Relaxed structures: In6TeS3Se2

In In6TeS3Se2, one S atom in 9 (site 2 of 3) was replaced by O, P or As. All runs used one cell of 36 atoms, in which the atoms and the lattice relaxed.

In6TeS3Se2 (P3m1), relaxed in r2SCAN+D3(BJ):
{"group": "P3m1", "cell": {"a": 4.0, "c": 25.038}, "sites": [["In", "1a", 0, 0, 0.8869], ["In", "1a", 0, 0, 0.9983], ["In", "1b", "1/3", "2/3", 0.5486], ["In", "1b", "1/3", "2/3", 0.6601], ["In", "1c", "2/3", "1/3", 0.2337], ["In", "1c", "2/3", "1/3", 0.3446], ["S", "1a", 0, 0, 0.3881], ["S", "1b", "1/3", "2/3", 0.042], ["S", "1c", "2/3", "1/3", 0.5054], ["Se", "1b", "1/3", "2/3", 0.836], ["Se", "1c", "2/3", "1/3", 0.7111], ["Te", "1a", 0, 0, 0.1721]]}

In6TeS3Se2 (P3m1), relaxed in rVV10:
{"group": "P3m1", "cell": {"a": 4.088, "c": 24.811}, "sites": [["In", "1a", 0, 0, 0.8853], ["In", "1a", 0, 0, 0.9998], ["In", "1b", "1/3", "2/3", 0.2323], ["In", "1b", "1/3", "2/3", 0.3464], ["In", "1c", "2/3", "1/3", 0.547], ["In", "1c", "2/3", "1/3", 0.6614], ["S", "1a", 0, 0, 0.3906], ["S", "1b", "1/3", "2/3", 0.5029], ["S", "1c", "2/3", "1/3", 0.0445], ["Se", "1b", "1/3", "2/3", 0.7139], ["Se", "1c", "2/3", "1/3", 0.8331], ["Te", "1a", 0, 0, 0.1695]]}

In6TeS3Se2 (P3m1), relaxed in r2SCAN+rVV10:
{"group": "P3m1", "cell": {"a": 3.998, "c": 24.988}, "sites": [["In", "1a", 0, 0, 0.0018], ["In", "1a", 0, 0, 0.1134], ["In", "1b", "1/3", "2/3", 0.3397], ["In", "1b", "1/3", "2/3", 0.4514], ["In", "1c", "2/3", "1/3", 0.6552], ["In", "1c", "2/3", "1/3", 0.7664], ["S", "1a", 0, 0, 0.6115], ["S", "1b", "1/3", "2/3", 0.9578], ["S", "1c", "2/3", "1/3", 0.4949], ["Se", "1b", "1/3", "2/3", 0.1645], ["Se", "1c", "2/3", "1/3", 0.2884], ["Te", "1a", 0, 0, 0.8282]]}

O substituting for S (site 2 of 3) in In6TeS3Se2 (P3m1), 1 in 9, relaxed in r2SCAN+D3(BJ):
{"group": "P31m", "cell": {"a": 6.885, "c": 24.883}, "sites": [["In", "1a", 0, 0, 0.5495], ["In", "1a", 0, 0, 0.6616], ["In", "2b", "1/3", "2/3", 0.5493], ["In", "2b", "1/3", "2/3", 0.6614], ["In", "3c", 0, 0.304, 0.0032], ["In", "3c", 0, 0.3256, 0.8907], ["In", "3c", 0, 0.6661, 0.2306], ["In", "3c", 0, 0.6662, 0.3422], ["O", "1a", 0, 0, 0.026], ["S", "2b", "1/3", "2/3", 0.0431], ["S", "3c", 0, 0.333, 0.3865], ["S", "3c", 0, 0.6668, 0.5051], ["Se", "1a", 0, 0, 0.8355], ["Se", "2b", "1/3", "2/3", 0.8408], ["Se", "3c", 0, 0.6662, 0.7132], ["Te", "3c", 0, 0.3318, 0.1681]]}

O substituting for S (site 2 of 3) in In6TeS3Se2 (P3m1), 1 in 9, relaxed in rVV10:
{"group": "P31m", "cell": {"a": 7.04, "c": 24.644}, "sites": [["In", "1a", 0, 0, 0.5477], ["In", "1a", 0, 0, 0.6629], ["In", "2b", "1/3", "2/3", 0.5476], ["In", "2b", "1/3", "2/3", 0.6627], ["In", "3c", 0, 0.3039, 0.0051], ["In", "3c", 0, 0.3263, 0.8894], ["In", "3c", 0, 0.6658, 0.2292], ["In", "3c", 0, 0.6659, 0.3439], ["O", "1a", 0, 0, 0.0279], ["S", "2b", "1/3", "2/3", 0.0456], ["S", "3c", 0, 0.3328, 0.3889], ["S", "3c", 0, 0.6668, 0.5025], ["Se", "1a", 0, 0, 0.8329], ["Se", "2b", "1/3", "2/3", 0.838], ["Se", "3c", 0, 0.6662, 0.716], ["Te", "3c", 0, 0.3312, 0.1654]]}

O substituting for S (site 2 of 3) in In6TeS3Se2 (P3m1), 1 in 9, relaxed in r2SCAN+rVV10:
{"group": "P31m", "cell": {"a": 6.88, "c": 24.833}, "sites": [["In", "1a", 0, 0, 0.3382], ["In", "1a", 0, 0, 0.4506], ["In", "2b", "1/3", "2/3", 0.3385], ["In", "2b", "1/3", "2/3", 0.4508], ["In", "3c", 0, 0.3339, 0.6577], ["In", "3c", 0, 0.334, 0.7695], ["In", "3c", 0, 0.6743, 0.1094], ["In", "3c", 0, 0.6961, 0.9967], ["O", "1a", 0, 0, 0.9738], ["S", "2b", "1/3", "2/3", 0.9566], ["S", "3c", 0, 0.3331, 0.4953], ["S", "3c", 0, 0.6671, 0.6131], ["Se", "1a", 0, 0, 0.165], ["Se", "2b", "1/3", "2/3", 0.1596], ["Se", "3c", 0, 0.3339, 0.2863], ["Te", "3c", 0, 0.6683, 0.8322]]}

P substituting for S (site 2 of 3) in In6TeS3Se2 (P3m1), 1 in 9, relaxed in r2SCAN+D3(BJ):
{"group": "P31m", "cell": {"a": 6.949, "c": 24.708}, "sites": [["In", "1a", 0, 0, 0.3382], ["In", "1a", 0, 0, 0.4511], ["In", "2b", "1/3", "2/3", 0.3382], ["In", "2b", "1/3", "2/3", 0.4512], ["In", "3c", 0, 0.3329, 0.7694], ["In", "3c", 0, 0.333, 0.6568], ["In", "3c", 0, 0.6654, 0.1117], ["In", "3c", 0, 0.6775, 0.9983], ["P", "1a", 0, 0, 0.9514], ["S", "2b", "1/3", "2/3", 0.9592], ["S", "3c", 0, 0.3333, 0.495], ["S", "3c", 0, 0.6664, 0.6134], ["Se", "1a", 0, 0, 0.1627], ["Se", "2b", "1/3", "2/3", 0.1635], ["Se", "3c", 0, 0.3333, 0.287], ["Te", "3c", 0, 0.6665, 0.8322]]}

P substituting for S (site 2 of 3) in In6TeS3Se2 (P3m1), 1 in 9, relaxed in rVV10:
{"group": "P31m", "cell": {"a": 7.088, "c": 24.631}, "sites": [["In", "1a", 0, 0, 0.3375], ["In", "1a", 0, 0, 0.4527], ["In", "2b", "1/3", "2/3", 0.3375], ["In", "2b", "1/3", "2/3", 0.4528], ["In", "3c", 0, 0.3326, 0.7693], ["In", "3c", 0, 0.3329, 0.6544], ["In", "3c", 0, 0.6653, 0.1136], ["In", "3c", 0, 0.6789, 0.9979], ["P", "1a", 0, 0, 0.949], ["S", "2b", "1/3", "2/3", 0.9581], ["S", "3c", 0, 0.3333, 0.4973], ["S", "3c", 0, 0.6662, 0.6102], ["Se", "1a", 0, 0, 0.1661], ["Se", "2b", "1/3", "2/3", 0.1668], ["Se", "3c", 0, 0.3334, 0.2849], ["Te", "3c", 0, 0.6662, 0.8336]]}

P substituting for S (site 2 of 3) in In6TeS3Se2 (P3m1), 1 in 9, relaxed in r2SCAN+rVV10:
{"group": "P31m", "cell": {"a": 6.942, "c": 24.676}, "sites": [["In", "1a", 0, 0, 0.5488], ["In", "1a", 0, 0, 0.6619], ["In", "2b", "1/3", "2/3", 0.5488], ["In", "2b", "1/3", "2/3", 0.6619], ["In", "3c", 0, 0.3225, 0.0016], ["In", "3c", 0, 0.3347, 0.8881], ["In", "3c", 0, 0.667, 0.3434], ["In", "3c", 0, 0.6672, 0.2307], ["P", "1a", 0, 0, 0.0489], ["S", "2b", "1/3", "2/3", 0.041], ["S", "3c", 0, 0.3337, 0.3871], ["S", "3c", 0, 0.6667, 0.5047], ["Se", "1a", 0, 0, 0.8368], ["Se", "2b", "1/3", "2/3", 0.836], ["Se", "3c", 0, 0.6667, 0.7133], ["Te", "3c", 0, 0.3336, 0.1675]]}

As substituting for S (site 2 of 3) in In6TeS3Se2 (P3m1), 1 in 9, relaxed in r2SCAN+D3(BJ):
{"group": "P31m", "cell": {"a": 6.966, "c": 24.719}, "sites": [["As", "1a", 0, 0, 0.0513], ["In", "1a", 0, 0, 0.5486], ["In", "1a", 0, 0, 0.6615], ["In", "2b", "1/3", "2/3", 0.5486], ["In", "2b", "1/3", "2/3", 0.6615], ["In", "3c", 0, 0.328, 0.0008], ["In", "3c", 0, 0.3355, 0.8875], ["In", "3c", 0, 0.6671, 0.3437], ["In", "3c", 0, 0.6678, 0.2312], ["S", "2b", "1/3", "2/3", 0.0404], ["S", "3c", 0, 0.3338, 0.3869], ["S", "3c", 0, 0.6667, 0.5051], ["Se", "1a", 0, 0, 0.8372], ["Se", "2b", "1/3", "2/3", 0.8357], ["Se", "3c", 0, 0.6667, 0.7125], ["Te", "3c", 0, 0.334, 0.1688]]}

As substituting for S (site 2 of 3) in In6TeS3Se2 (P3m1), 1 in 9, relaxed in rVV10:
{"group": "P31m", "cell": {"a": 7.11, "c": 24.637}, "sites": [["As", "1a", 0, 0, 0.946], ["In", "1a", 0, 0, 0.3378], ["In", "1a", 0, 0, 0.453], ["In", "2b", "1/3", "2/3", 0.3378], ["In", "2b", "1/3", "2/3", 0.4531], ["In", "3c", 0, 0.3317, 0.7686], ["In", "3c", 0, 0.3328, 0.6536], ["In", "3c", 0, 0.6643, 0.1146], ["In", "3c", 0, 0.6729, 0.9988], ["S", "2b", "1/3", "2/3", 0.9585], ["S", "3c", 0, 0.3333, 0.4973], ["S", "3c", 0, 0.6661, 0.6097], ["Se", "1a", 0, 0, 0.1662], ["Se", "2b", "1/3", "2/3", 0.1678], ["Se", "3c", 0, 0.3333, 0.2855], ["Te", "3c", 0, 0.6655, 0.8325]]}

As substituting for S (site 2 of 3) in In6TeS3Se2 (P3m1), 1 in 9, relaxed in r2SCAN+rVV10:
{"group": "P31m", "cell": {"a": 6.96, "c": 24.68}, "sites": [["As", "1a", 0, 0, 0.0515], ["In", "1a", 0, 0, 0.5485], ["In", "1a", 0, 0, 0.6616], ["In", "2b", "1/3", "2/3", 0.5485], ["In", "2b", "1/3", "2/3", 0.6616], ["In", "3c", 0, 0.3281, 0.0007], ["In", "3c", 0, 0.3356, 0.8872], ["In", "3c", 0, 0.6671, 0.344], ["In", "3c", 0, 0.6679, 0.2313], ["S", "2b", "1/3", "2/3", 0.0408], ["S", "3c", 0, 0.3338, 0.3875], ["S", "3c", 0, 0.6667, 0.5047], ["Se", "1a", 0, 0, 0.8367], ["Se", "2b", "1/3", "2/3", 0.8352], ["Se", "3c", 0, 0.6667, 0.7128], ["Te", "3c", 0, 0.3341, 0.1685]]}
